Relaxed structures: SbN2F5

In SbN2F5, one N atom in 8 was replaced by C or As. All runs used one cell of 32 atoms, in which the atoms and the lattice relaxed.

SbN2F5 (Immm), relaxed in HSE06+D3 (VASP):
{"group": "Immm", "cell": {"a": 4.049, "b": 7.778, "c": 8.886}, "sites": [["F", "2b", 0, 0.5, 0.5], ["F", "8l", 0, 0.1681, 0.1484], ["N", "4h", 0, 0.0708, 0.5], ["Sb", "2a", 0, 0, 0]]}

SbN2F5 (Immm), relaxed in rVV10 (our DFT code):
{"group": "Immm", "cell": {"a": 4.141, "b": 7.443, "c": 8.744}, "sites": [["F", "2b", 0, 0.5, 0.5], ["F", "8l", 0, 0.1788, 0.1537], ["N", "4h", 0, 0.0741, 0.5], ["Sb", "2a", 0, 0, 0]]}

SbN2F5 (Immm), relaxed in r2SCAN+D3(BJ)-ATM (our DFT code):
{"group": "Immm", "cell": {"a": 4.056, "b": 7.573, "c": 8.79}, "sites": [["F", "2b", 0, 0.5, 0.5], ["F", "8l", 0, 0.1722, 0.1499], ["N", "4h", 0, 0.0721, 0.5], ["Sb", "2a", 0, 0, 0]]}

C substituting for N in SbN2F5 (Immm), 1 in 8, spin-polarized, relaxed in HSE06+D3 (VASP):
{"group": "Fmm2", "cell": {"a": 8.095, "b": 17.725, "c": 15.655}, "sites": [["C", "4a", 0, 0, 0.9671], ["F", "4a", 0, 0, 0.252], ["F", "4a", 0, 0, 0.7441], ["F", "8b", 0.25, 0.25, 0.001], ["F", "8c", 0, 0.1738, 0.5833], ["F", "8c", 0, 0.1747, 0.9192], ["F", "8c", 0, 0.1768, 0.4162], ["F", "8c", 0, 0.1775, 0.0866], ["F", "16e", 0.2431, 0.0736, 0.8316], ["F", "16e", 0.247, 0.0751, 0.1646], ["N", "4a", 0, 0, 0.0413], ["N", "4a", 0, 0, 0.4629], ["N", "4a", 0, 0, 0.5332], ["N", "8b", 0.25, 0.25, 0.2161], ["N", "8b", 0.25, 0.25, 0.2865], ["Sb", "8c", 0, 0.2497, 0.5014], ["Sb", "8d", 0.2497, 0, 0.2469]]}

C substituting for N in SbN2F5 (Immm), 1 in 8, spin-polarized, relaxed in rVV10 (our DFT code):
{"group": "Fmm2", "cell": {"a": 8.28, "b": 17.446, "c": 14.879}, "sites": [["C", "4a", 0, 0, 0.4624], ["F", "4a", 0, 0, 0.2464], ["F", "4a", 0, 0, 0.7523], ["F", "8b", 0.25, 0.25, 0.0007], ["F", "8c", 0, 0.1716, 0.0891], ["F", "8c", 0, 0.1723, 0.4123], ["F", "8c", 0, 0.1737, 0.9103], ["F", "8c", 0, 0.1746, 0.5919], ["F", "16e", 0.2442, 0.0763, 0.3384], ["F", "16e", 0.2477, 0.0777, 0.6593], ["N", "4a", 0, 0, 0.036], ["N", "4a", 0, 0, 0.5412], ["N", "4a", 0, 0, 0.9619], ["N", "8b", 0.25, 0.25, 0.2137], ["N", "8b", 0.25, 0.25, 0.2879], ["Sb", "8c", 0, 0.2498, 0.001], ["Sb", "8d", 0.2497, 0, 0.7477]]}

C substituting for N in SbN2F5 (Immm), 1 in 8, spin-polarized, relaxed in r2SCAN+D3(BJ) (our DFT code):
{"group": "Fmm2", "cell": {"a": 8.109, "b": 17.464, "c": 15.102}, "sites": [["C", "4a", 0, 0, 0.9652], ["F", "4a", 0, 0, 0.2527], ["F", "4a", 0, 0, 0.7451], ["F", "8b", 0.25, 0.25, 0.0008], ["F", "8c", 0, 0.173, 0.5859], ["F", "8c", 0, 0.1738, 0.9158], ["F", "8c", 0, 0.1755, 0.4135], ["F", "8c", 0, 0.1763, 0.0892], ["F", "16e", 0.2427, 0.0747, 0.8347], ["F", "16e", 0.2475, 0.0762, 0.1619], ["N", "4a", 0, 0, 0.042], ["N", "4a", 0, 0, 0.4625], ["N", "4a", 0, 0, 0.5348], ["N", "8b", 0.25, 0.25, 0.2149], ["N", "8b", 0.25, 0.25, 0.2872], ["Sb", "8c", 0, 0.2499, 0.5012], ["Sb", "8d", 0.2498, 0, 0.2471]]}

As substituting for N in SbN2F5 (Immm), 1 in 8, relaxed in HSE06+D3 (VASP):
{"group": "Fmm2", "cell": {"a": 8.096, "b": 17.935, "c": 16.188}, "sites": [["As", "4a", 0, 0, 0.9685], ["F", "4a", 0, 0, 0.2456], ["F", "4a", 0, 0, 0.7463], ["F", "8b", 0.25, 0.25, 0.0034], ["F", "8c", 0, 0.1726, 0.5816], ["F", "8c", 0, 0.1744, 0.9264], ["F", "8c", 0, 0.1787, 0.42], ["F", "8c", 0, 0.1806, 0.0882], ["F", "16e", 0.2396, 0.0752, 0.6622], ["F", "16e", 0.2489, 0.0727, 0.3229], ["N", "4a", 0, 0, 0.0672], ["N", "4a", 0, 0, 0.4594], ["N", "4a", 0, 0, 0.5275], ["N", "8b", 0.25, 0.25, 0.22], ["N", "8b", 0.25, 0.25, 0.288], ["Sb", "8c", 0, 0.249, 0.5043], ["Sb", "8d", 0.2493, 0, 0.2404]]}

As substituting for N in SbN2F5 (Immm), 1 in 8, relaxed in rVV10 (our DFT code):
{"group": "Fmm2", "cell": {"a": 8.276, "b": 17.537, "c": 15.325}, "sites": [["As", "4a", 0, 0, 0.9662], ["F", "4a", 0, 0, 0.2555], ["F", "4a", 0, 0, 0.7417], ["F", "8b", 0.25, 0.25, 0.0033], ["F", "8c", 0, 0.1694, 0.5868], ["F", "8c", 0, 0.1697, 0.9214], ["F", "8c", 0, 0.1767, 0.4129], ["F", "8c", 0, 0.1776, 0.0949], ["F", "16e", 0.2426, 0.0791, 0.6555], ["F", "16e", 0.2447, 0.0756, 0.8282], ["N", "4a", 0, 0, 0.0724], ["N", "4a", 0, 0, 0.4584], ["N", "4a", 0, 0, 0.5304], ["N", "8b", 0.25, 0.25, 0.2179], ["N", "8b", 0.25, 0.25, 0.29], ["Sb", "8c", 0, 0.2494, 0.5042], ["Sb", "8d", 0.2483, 0, 0.2389]]}

As substituting for N in SbN2F5 (Immm), 1 in 8, relaxed in r2SCAN+D3(BJ) (our DFT code):
{"group": "Fmm2", "cell": {"a": 8.105, "b": 17.656, "c": 15.587}, "sites": [["As", "4a", 0, 0, 0.0326], ["F", "4a", 0, 0, 0.2566], ["F", "4a", 0, 0, 0.7496], ["F", "8b", 0.25, 0.25, 0.4964], ["F", "8c", 0, 0.1725, 0.4146], ["F", "8c", 0, 0.1738, 0.0772], ["F", "8c", 0, 0.177, 0.5821], ["F", "8c", 0, 0.1785, 0.9096], ["F", "16e", 0.2416, 0.0766, 0.3412], ["F", "16e", 0.2477, 0.0737, 0.1748], ["N", "4a", 0, 0, 0.4708], ["N", "4a", 0, 0, 0.5409], ["N", "4a", 0, 0, 0.9299], ["N", "8b", 0.25, 0.25, 0.2109], ["N", "8b", 0.25, 0.25, 0.281], ["Sb", "8c", 0, 0.2492, 0.4957], ["Sb", "8d", 0.2489, 0, 0.7604]]}

As substituting for N in SbN2F5 (Immm), 1 in 8, relaxed in r2SCAN+D3(BJ)-ATM (our DFT code):
{"group": "Fmm2", "cell": {"a": 8.106, "b": 17.71, "c": 15.647}, "sites": [["As", "4a", 0, 0, 0.0321], ["F", "4a", 0, 0, 0.2561], ["F", "4a", 0, 0, 0.7497], ["F", "8b", 0.25, 0.25, 0.4967], ["F", "8c", 0, 0.1726, 0.4154], ["F", "8c", 0, 0.1739, 0.0771], ["F", "8c", 0, 0.1774, 0.5822], ["F", "8c", 0, 0.1788, 0.9101], ["F", "16e", 0.2414, 0.0763, 0.3405], ["F", "16e", 0.248, 0.0735, 0.1747], ["N", "4a", 0, 0, 0.4705], ["N", "4a", 0, 0, 0.5403], ["N", "4a", 0, 0, 0.9298], ["N", "8b", 0.25, 0.25, 0.2114], ["N", "8b", 0.25, 0.25, 0.2813], ["Sb", "8c", 0, 0.2493, 0.496], ["Sb", "8d", 0.2489, 0, 0.76]]}
